Relaxed structures: MgZrRuRh

One point defect at a time was put into MgZrRuRh: Ru-on-Mg antisite; Zr-on-Rh antisite. The perfect cell has 32 atoms. Its lattice was held, and the atoms relaxed.

A neutral Ru-on-Mg antisite in MgZrRuRh (P4mm), 32-atom cell, relaxed in r2SCAN:
{"group": "I4mm", "cell": {"a": 9.091, "c": 12.533}, "sites": [["Mg", "2a", 0, 0, 0.0025], ["Mg", "4b", 0, 0.5, 0.4996], ["Mg", "8c", 0.2474, 0.2474, 0.9979], ["Rh", "8d", 0, 0.2456, 0.3782], ["Rh", "8d", 0, 0.2518, 0.8733], ["Ru", "2a", 0, 0, 0.5153], ["Ru", "8d", 0, 0.2442, 0.6197], ["Ru", "8d", 0, 0.2536, 0.1276], ["Zr", "2a", 0, 0, 0.2508], ["Zr", "2a", 0, 0, 0.7501], ["Zr", "4b", 0, 0.5, 0.2477], ["Zr", "8c", 0.2498, 0.2498, 0.2457]]}

A neutral Ru-on-Mg antisite in MgZrRuRh (P4mm), 32-atom cell, relaxed in PBEsol:
{"group": "I4mm", "cell": {"a": 9.04, "c": 12.452}, "sites": [["Mg", "2a", 0, 0, 0.002], ["Mg", "4b", 0, 0.5, 0.4993], ["Mg", "8c", 0.2476, 0.2476, 0.998], ["Rh", "8d", 0, 0.245, 0.3782], ["Rh", "8d", 0, 0.252, 0.8728], ["Ru", "2a", 0, 0, 0.5141], ["Ru", "8d", 0, 0.2444, 0.6203], ["Ru", "8d", 0, 0.2536, 0.1281], ["Zr", "2a", 0, 0, 0.2503], ["Zr", "2a", 0, 0, 0.7497], ["Zr", "4b", 0, 0.5, 0.2476], ["Zr", "8c", 0.2497, 0.2497, 0.2458]]}

A neutral Zr-on-Rh antisite in MgZrRuRh (P4mm), 32-atom cell, relaxed in r2SCAN:
{"group": "I4mm", "cell": {"a": 9.091, "c": 12.533}, "sites": [["Mg", "8d", 0, 0.2487, 0.2482], ["Mg", "8d", 0, 0.2787, 0.7543], ["Rh", "2a", 0, 0, 0.1247], ["Rh", "4b", 0, 0.5, 0.1219], ["Rh", "8c", 0.2428, 0.2428, 0.6257], ["Ru", "2a", 0, 0, 0.3774], ["Ru", "2a", 0, 0, 0.8535], ["Ru", "4b", 0, 0.5, 0.3812], ["Ru", "8c", 0.2466, 0.2466, 0.8743], ["Zr", "2a", 0, 0, 0.6574], ["Zr", "8d", 0, 0.2483, 0.9969], ["Zr", "8d", 0, 0.2527, 0.4916]]}

A neutral Zr-on-Rh antisite in MgZrRuRh (P4mm), 32-atom cell, relaxed in PBEsol:
{"group": "I4mm", "cell": {"a": 9.04, "c": 12.452}, "sites": [["Mg", "8d", 0, 0.2486, 0.2482], ["Mg", "8d", 0, 0.2771, 0.754], ["Rh", "2a", 0, 0, 0.124], ["Rh", "4b", 0, 0.5, 0.1213], ["Rh", "8c", 0.2432, 0.2432, 0.6252], ["Ru", "2a", 0, 0, 0.3788], ["Ru", "2a", 0, 0, 0.8537], ["Ru", "4b", 0, 0.5, 0.3817], ["Ru", "8c", 0.2466, 0.2466, 0.8751], ["Zr", "2a", 0, 0, 0.6543], ["Zr", "8d", 0, 0.248, 0.9971], ["Zr", "8d", 0, 0.253, 0.4919]]}
